Relaxed structures: LiCaP

In LiCaP, every Li atom was replaced by Na, Cu or Ag. Each began in the structure of LiCaP, and the atoms and the lattice relaxed within its symmetry.

CuCaP (P-62m), relaxed in PBEsol (VASP):
{"group": "P-62m", "cell": {"a": 6.567, "c": 4.058}, "sites": [["Ca", "3g", 0, 0.5785, 0.5], ["Cu", "3f", 0, 0.2397, 0], ["P", "1b", 0, 0, 0.5], ["P", "2c", "1/3", "2/3", 0]]}
